ErVS4 (I41/amd)

This crystal was derived from ErPO4 (I41/amd) by replacing O by S, then replacing P by V.

VASP relaxed the cell in PBEsol, with PBE PAW potentials (S, V_sv, Er), a 500 eV cutoff, Gaussian smearing of 0.1 eV. That geometry also served for PBEsol+U (our DFT code; an effective U of 6 eV on Er f (orthogonalised atomic orbitals)). A copy was also relaxed with the machine-learned potential SevenNet-l3i5 and r2SCAN (our DFT code).

Computing times, on virtual CPUs of a shared AMD EPYC server
Method | k-points | One run
PBEsol (VASP) | 5×5×5 | not given
PBEsol+U (our DFT code) | 5×5×5 | 2.6 min on 2 CPUs
r2SCAN (our DFT code) | 5×5×5 | 53 s on 4 CPUs
TASK (VASP) | 5×5×5 | not given
HSE06 (our DFT code) | 3×3×3 | 5 min on 2 CPUs
r2SCAN0 (VASP) | 3×3×3 | not given
SevenNet-l3i5 | n/a | under 1 s on 1 CPU
One run is the wall time to compute the 12-atom cell from scratch, at fixed geometry with those k-points, plus any analysis of its bands, orbitals and charges, which differs between methods.

The formation energy's elemental references include the S8 molecule. PBEsol: Without U the 4f levels lie too near the Fermi level. PBEsol+U: An open 4f shell can settle in one of several states, which need not be the lowest. r2SCAN: Without U the 4f levels lie too near the Fermi level. The spins were started parallel, and another order may lie lower.

Band gap (eV): PBEsol gives 0.00, PBEsol+U gives 0.51, r2SCAN gives 0.00
Formation energy (eV/atom): PBEsol gives −1.157, SevenNet-l3i5 gives −1.136, r2SCAN gives −1.348
Spin moment per atom (μB): PBEsol gives 0.49, PBEsol+U gives 0.50, r2SCAN gives 0.50
Volume per atom (Å³): PBEsol gives 23.01, SevenNet-l3i5 gives 24.14, r2SCAN gives 23.79
Bulk modulus (GPa): SevenNet-l3i5 gives 64

It has no band gap in PBEsol. The hybrid r2SCAN0 in our DFT code has no result, as its electronic state failed the program's own checks.

At 0 K, SevenNet-l3i5 finds it unstable, with imaginary vibration at the zone centre (down to 59i cm⁻¹).

The crystal is tetragonal, I41/amd (No. 141, origin choice 1), with a = 8.827 Å, c = 7.087 Å. Its sites are S 16h (0.309, 0, 0.069); V 4b (0, 0, 1/2); Er 4a (0, 0, 0).